Cu8Se (I4/mmm)

The starting structure is a calculated one from the Alexandria database (agm003267011).

The geometry is from r2SCAN (our DFT code, 500 eV cutoff) under symmetry constraints. Single-point runs followed with the hybrid HSE06 (our DFT code). Values from PBEsol (our DFT code) and the machine-learned potential PET-MAD-S 1.6 follow a separate relaxation.

Computing times, on virtual CPUs of a shared AMD EPYC server
Method | k-points | One run
r2SCAN (our DFT code) | 10×10×10 | 2 min on 1 CPU
r2SCAN (VASP) | 10×10×10 | not given
PBEsol (our DFT code) | 10×10×10 | 72 s on 1 CPU
HSE06 (our DFT code) | 10×10×10 | 93 s on 16 CPUs
PET-MAD-S 1.6 | n/a | under 1 s on 1 CPU
One run is the wall time to compute the 9-atom cell from scratch, at fixed geometry with those k-points, plus any analysis of its bands, orbitals and charges, which differs between methods.

HSE06 tends to make a metal's bands too wide and its moments too large, so a GGA is often nearer to measurement. The density of states is a broadened average over interpolated bands, and can be 20% or more from the value at the Fermi level itself.

data_Cu8Se
_symmetry_space_group_name_H-M 'I4/mmm'
_symmetry_Int_Tables_number 139
_cell_length_a 7.868
_cell_length_b 7.868
_cell_length_c 3.575
_cell_angle_alpha 90
_cell_angle_beta 90
_cell_angle_gamma 90
loop_
_atom_site_label
_atom_site_fract_x
_atom_site_fract_y
_atom_site_fract_z
Cu1 0.3269 0.3269 0
Cu2 0 0.3397 0
Se1 0 0 0

Property | r2SCAN | HSE06 | PBEsol | PET-MAD-S 1.6
Formation energy (eV/atom) | 0.055 | n/a | 0.041 | 0.055
Volume per atom (Å³) | 12.30 | n/a | 12.07 | 12.36
Bulk modulus (GPa) | n/a | n/a | 147 | 119
Density of states at E_F (states/eV per atom) | 0.30 | 0.23 | 0.32 | n/a
Shear modulus (GPa) | n/a | n/a | 44 | 36
Debye temperature from elasticity (K) | n/a | n/a | 322 | 295
Highest phonon at Γ (cm⁻¹) | n/a | n/a | 220 | 208

It has no band gap in r2SCAN. It has none in HSE06 either.

At 0 K, PBEsol finds no imaginary vibration at the zone centre. In r2SCAN it is unstable against its elements.